Relaxed structures: HfSe2

In HfSe2, every Hf atom was replaced by V, Zr or Pt. Each began in the structure of HfSe2, and the atoms and the lattice relaxed within its symmetry.

VSe2 (P-3m1), held on the lattice of HfSe2, spin-polarized, relaxed in PBE+D3(BJ) (VASP):
{"group": "P-3m1", "cell": {"a": 3.714, "c": 6.081}, "sites": [["Se", "2d", "1/3", "2/3", 0.2335], ["V", "1a", 0, 0, 0]]}
